Relaxed structures: GeSi7

In GeSi7 at 2 GPa, every Ge atom was replaced by C or Sn. Each began in the structure of GeSi7, and the atoms and the lattice relaxed at 2 GPa within its symmetry.

CSi7 (Pmm2), at 2 GPa, relaxed in PBEsol (Quantum ESPRESSO):
{"group": "Pmm2", "cell": {"a": 3.595, "b": 7.307, "c": 5.119}, "sites": [["C", "1d", 0.5, 0.5, 0.7548], ["Si", "1a", 0, 0, 0.4712], ["Si", "1b", 0, 0.5, 0.5676], ["Si", "1c", 0.5, 0, 0.7532], ["Si", "2g", 0, 0.2729, 0.2531], ["Si", "2h", 0.5, 0.2871, 0.9734]]}

SnSi7 (Pmm2), at 2 GPa, relaxed in PBEsol (Quantum ESPRESSO):
{"group": "Pmm2", "cell": {"a": 3.904, "b": 7.82, "c": 5.518}, "sites": [["Si", "1a", 0, 0, 0.5109], ["Si", "1b", 0, 0.5, 0.462], ["Si", "1c", 0.5, 0, 0.7506], ["Si", "2g", 0, 0.2398, 0.2503], ["Si", "2h", 0.5, 0.2322, 0.0125], ["Sn", "1d", 0.5, 0.5, 0.7508]]}
